ReSn4 (I4/mmm)

This crystal was built from MnSn4 (I4/mmm) by replacing Mn by Re.

How was it computed?
PBEsol: plane-wave DFT, gave the structure
HSE06: hybrid DFT, relaxed for itself
PET-OMat-S: machine-learned potential, relaxed for itself

Computing times, on virtual CPUs of a shared AMD EPYC server
Method | k-points | One run
PBEsol | 6×5×6 | 56 s on 1 CPU
r2SCAN | 6×5×6 | 49 s on 1 CPU
HSE06 | 6×5×6 | 58 s on 8 CPUs
HSE12s | 6×5×6 | 74 s on 8 CPUs
PET-OMat-S | n/a | under 1 s on 1 CPU
One run is the wall time to compute the 10-atom cell from scratch, at fixed geometry with those k-points, plus any analysis of its bands, orbitals and charges, which differs between methods.

HSE06 tends to make a metal's bands too wide and its moments too large, so a GGA is often nearer to measurement. The density of states is a broadened average over interpolated bands, and can be 20% or more from the value at the Fermi level itself.

Where are the atoms?
data_ReSn4
_symmetry_space_group_name_H-M 'I4/mmm'
_symmetry_Int_Tables_number 139
_cell_length_a 4.488
_cell_length_b 4.488
_cell_length_c 12.192
_cell_angle_alpha 90
_cell_angle_beta 90
_cell_angle_gamma 90
loop_
_atom_site_label
_atom_site_fract_x
_atom_site_fract_y
_atom_site_fract_z
Re1 0 0 0
Sn1 0 0.5 0.13

What is known of its stability?
At 0 K, PBEsol finds no imaginary vibration at the zone centre, though PET-OMat-S finds a vibration that is very soft or unstable. In PBEsol it is unstable against its elements.

What does the calculation predict?
Property | Method and value
Formation energy (eV/atom) | PBEsol gives 0.195, HSE06 gives 0.233, PET-OMat-S gives 0.211
Volume per atom (Å³) | PBEsol gives 24.56, HSE06 gives 24.66, PET-OMat-S gives 25.69
Bulk modulus (GPa) | PBEsol gives 81, PET-OMat-S gives 72
Density of states within 0.4 eV of E_F (states/eV per atom) | PBEsol gives 0.52, HSE06 gives 0.24
Shear modulus (GPa) | PBEsol gives 39, PET-OMat-S gives 27
Debye temperature from elasticity (K) | PBEsol gives 240, PET-OMat-S gives 202

It has no band gap in PBEsol, and the states at the Fermi level are mainly Re d and Sn p. It has none in HSE06 or HSE12s either.